Relaxed structures: FePdSi4

Films of FePdSi4 with (11-20) faces were cut to different thicknesses. Each has the bulk's composition, and bare surfaces. The in-plane lattice was held at the bulk's, and all atoms relaxed.

The (11-20) surface of FePdSi4 (R-3m), 3.8 Å film, spin-polarized, relaxed in PBEsol (GPAW):
12
Lattice="7.2331 0.0023 0 -1.9689 6.2292 0 0 0 14.8822" pbc="T T F"
Fe 3.617 0.001 6.391
Si 5.798 0.695 6.541
Pd -0.984 3.115 6.548
Si -0.534 5.536 6.541
Si 3.679 2.332 6.596
Si 1.585 3.9 6.596
Pd 0 0 8.334
Si 2.569 0.785 8.286
Si 0.451 2.422 8.341
Si 4.813 3.81 8.341
Si 2.695 5.446 8.286
Fe 2.632 3.116 8.491

The (11-20) surface of FePdSi4 (R-3m), 5.6 Å film, relaxed in PBEsol (GPAW):
18
Lattice="7.2331 0.0023 0 -1.9689 6.2292 0 0 0 16.7643" pbc="T T F"
Si 5.784 0.678 6.434
Si -0.52 5.553 6.434
Fe 3.617 0.001 6.489
Si 3.821 2.248 6.634
Pd -0.984 3.115 6.596
Si 1.443 3.984 6.634
Pd 0 0 8.382
Si 2.544 0.746 8.382
Si 0.453 2.392 8.382
Fe 2.632 3.116 8.382
Si 4.811 3.84 8.382
Si 2.721 5.485 8.382
Si 3.821 2.248 10.131
Si 1.443 3.984 10.131
Pd -0.984 3.115 10.168
Fe 3.617 0.001 10.275
Si 5.784 0.678 10.33
Si -0.52 5.553 10.33

The (11-20) surface of FePdSi4 (R-3m), 7.5 Å film, relaxed in PBEsol (GPAW):
24
Lattice="7.2331 0.0023 0 -1.9689 6.2292 0 0 0 18.6465" pbc="T T F"
Si 5.798 0.664 6.42
Si -0.534 5.567 6.42
Fe 3.617 0.001 6.451
Pd -0.984 3.115 6.629
Si 3.864 2.244 6.667
Si 1.4 3.987 6.667
Si 2.549 0.778 8.339
Si 2.715 5.454 8.339
Pd 0 0 8.4
Si 0.49 2.397 8.398
Fe 2.632 3.116 8.372
Si 4.774 3.835 8.398
Si 5.758 0.72 10.249
Pd -0.984 3.115 10.247
Si -0.494 5.511 10.249
Fe 3.617 0.001 10.274
Si 3.7 2.339 10.308
Si 1.565 3.892 10.308
Pd 0 0 12.018
Si 2.385 0.872 11.979
Si 2.88 5.359 11.979
Si 0.451 2.453 12.227
Fe 2.632 3.116 12.195
Si 4.814 3.779 12.227
